Hexagonal ScTl3C3 from first principles

ScTl3C3 was derived from ScAl3C3 (P63/mmc) by replacing Al by Tl.

How was it computed?
The DFT code relaxed the cell in PBE, with the DFT code's soft PAW datasets, plane waves to 420 eV, Gaussian smearing of 0.1 eV. A copy was also relaxed with the machine-learned potential PET-OMat-S and r2SCAN.

Computing times, on virtual CPUs of a shared Intel Xeon (Granite Rapids) server
Method | k-points | One run
PBE | 9×9×2 | 53 s on 1 CPU
r2SCAN | 9×9×2 | 70 s on 1 CPU
PET-OMat-S | n/a | under 1 s on 1 CPU
One run is the wall time to compute the 14-atom cell from scratch, at fixed geometry with those k-points, plus any analysis of its bands, orbitals and charges, which differs between methods.

A machine-learned potential finds that this structure, once disturbed, distorts and gains at least 52 meV per atom. The density of states is a broadened average over interpolated bands, and can be 20% or more from the value at the Fermi level itself. The formation energy's elemental references include diamond-cubic C.

What does the calculation predict?
Formation energy (eV/atom): PBE gives 1.044, PET-OMat-S gives 1.049, r2SCAN gives 0.970
Volume per atom (Å³): PBE gives 17.65, PET-OMat-S gives 17.43, r2SCAN gives 17.06
Bulk modulus (GPa): PBE gives 73, PET-OMat-S gives 83
Density of states within 0.4 eV of E_F (states/eV per atom): PBE gives 0.27, r2SCAN gives 0.18
Shear modulus (GPa): PBE gives 36, PET-OMat-S gives 37

It has no band gap in PBE.

What is known of its stability?
At 0 K, PBE finds it unstable, with imaginary vibration at the zone centre (down to 196i cm⁻¹). In PBE it is unstable against its elements.

Where are the atoms?
data_ScTl3C3
_symmetry_space_group_name_H-M 'P63/mmc'
_symmetry_Int_Tables_number 194
_cell_length_a 3.757
_cell_length_b 3.757
_cell_length_c 20.219
_cell_angle_alpha 90
_cell_angle_beta 90
_cell_angle_gamma 120
loop_
_atom_site_label
_atom_site_fract_x
_atom_site_fract_y
_atom_site_fract_z
C1 0.3333 0.6667 0.25
C2 0.6667 0.3333 0.0589
Tl1 0.3333 0.6667 0.1153
Tl2 0.6667 0.3333 0.25
Sc1 0 0 0